Tetragonal Ir4CuAl5 from first principles

The starting structure is a calculated one from the Alexandria database (agm003642833).

Structure relaxed by r2SCAN in our DFT code. Relaxed separately: PBEsol (our DFT code) and the machine-learned potential PET-MAD-S 1.6.

Computing times, on virtual CPUs of a shared AMD EPYC server
Method | k-points | One run
r2SCAN (our DFT code) | 11×11×2 | 44 s on 1 CPU
r2SCAN (VASP) | 11×11×2 | not given
PBEsol (our DFT code) | 11×11×2 | 27 s on 1 CPU
r2SCAN+SOC (our DFT code) | 11×11×2 | 69 s on 2 CPUs
HSE06 (our DFT code) | 10×10×2 | 57 s on 4 CPUs
HISS (our DFT code) | 10×10×2 | 58 s on 4 CPUs
PET-MAD-S 1.6 | n/a | under 1 s on 1 CPU
One run is the wall time to compute the 10-atom cell from scratch, at fixed geometry with those k-points, plus any analysis of its bands, orbitals and charges, which differs between methods.

The density of states is a broadened average over interpolated bands, and can be 20% or more from the value at the Fermi level itself.

data_Ir4CuAl5
_symmetry_space_group_name_H-M 'P4/mmm'
_symmetry_Int_Tables_number 123
_cell_length_a 2.979
_cell_length_b 2.979
_cell_length_c 14.999
_cell_angle_alpha 90
_cell_angle_beta 90
_cell_angle_gamma 90
loop_
_atom_site_label
_atom_site_fract_x
_atom_site_fract_y
_atom_site_fract_z
Al1 0.5 0.5 0.5
Al2 0.5 0.5 0.0972
Al3 0.5 0.5 0.2984
Cu1 0 0 0
Ir1 0 0 0.1974
Ir2 0 0 0.3997

Property | Method and value
Formation energy (eV/atom) | r2SCAN gives −0.882, PBEsol gives −0.792, PET-MAD-S 1.6 gives −0.878
Volume per atom (Å³) | r2SCAN gives 13.31, PBEsol gives 13.26, PET-MAD-S 1.6 gives 13.37
Bulk modulus (GPa) | PBEsol gives 218, PET-MAD-S 1.6 gives 179
Density of states at E_F (states/eV per atom) | r2SCAN gives 0.18, PBEsol gives 0.20
Shear modulus (GPa) | PBEsol gives 112, PET-MAD-S 1.6 gives 90
Debye temperature from elasticity (K) | PBEsol gives 426, PET-MAD-S 1.6 gives 384
Highest phonon at Γ (cm⁻¹) | PBEsol gives 435, PET-MAD-S 1.6 gives 423

It has no band gap in r2SCAN, and the states at the Fermi level are mainly Ir d. It has none in HSE06 or HISS either.

At 0 K, PBEsol finds no imaginary vibration at the zone centre.